Relaxed structures: TaSe2

In TaSe2, one Ta atom in 8 was replaced by Al or Er. All runs used one cell of 24 atoms, in which the atoms and the lattice relaxed.

Al substituting for Ta in TaSe2 (P63/mmc), 1 in 8, relaxed in r2SCAN+D3(BJ) (our DFT code):
{"group": "P-6m2", "cell": {"a": 6.92, "c": 12.988}, "sites": [["Al", "1a", 0, 0, 0], ["Se", "2g", 0, 0, 0.3774], ["Se", "2i", "2/3", "1/3", 0.1229], ["Se", "6n", 0.1654, 0.3309, 0.1291], ["Se", "6n", 0.5016, 0.0033, 0.3709], ["Ta", "1f", "2/3", "1/3", 0.5], ["Ta", "3j", 0.0188, 0.5094, 0], ["Ta", "3k", 0.1742, 0.3484, 0.5]]}

Al substituting for Ta in TaSe2 (P63/mmc), 1 in 8, relaxed in rVV10 (our DFT code):
{"group": "P-6m2", "cell": {"a": 7.016, "c": 13.093}, "sites": [["Al", "1a", 0, 0, 0], ["Se", "2g", 0, 0, 0.3747], ["Se", "2i", "2/3", "1/3", 0.1245], ["Se", "6n", 0.1659, 0.3317, 0.1306], ["Se", "6n", 0.5011, 0.0023, 0.3697], ["Ta", "1f", "2/3", "1/3", 0.5], ["Ta", "3j", 0.0167, 0.5084, 0], ["Ta", "3k", 0.1722, 0.3444, 0.5]]}

Al substituting for Ta in TaSe2 (P63/mmc), 1 in 8, relaxed in HSE06+D3(BJ) (our DFT code):
{"group": "P-6m2", "cell": {"a": 6.814, "c": 12.498}, "sites": [["Al", "1a", 0, 0, 0], ["Se", "2g", 0, 0, 0.3734], ["Se", "2i", "2/3", "1/3", 0.1276], ["Se", "6n", 0.1653, 0.3305, 0.1344], ["Se", "6n", 0.5021, 0.0042, 0.3654], ["Ta", "1f", "2/3", "1/3", 0.5], ["Ta", "3j", 0.019, 0.5095, 0], ["Ta", "3k", 0.175, 0.35, 0.5]]}

Al substituting for Ta in TaSe2 (P63/mmc), 1 in 8, relaxed in rev-vdW-DF2 (CP2K):
{"group": "P-6m2", "cell": {"a": 6.939, "c": 13.098}, "sites": [["Al", "1a", 0, 0, 0], ["Se", "2g", 0, 0, 0.3755], ["Se", "2i", "2/3", "1/3", 0.1241], ["Se", "6n", 0.1665, 0.333, 0.1301], ["Se", "6n", 0.5011, 0.0022, 0.3704], ["Ta", "1f", "2/3", "1/3", 0.5], ["Ta", "3j", 0.0151, 0.5076, 0], ["Ta", "3k", 0.1721, 0.3443, 0.5]]}
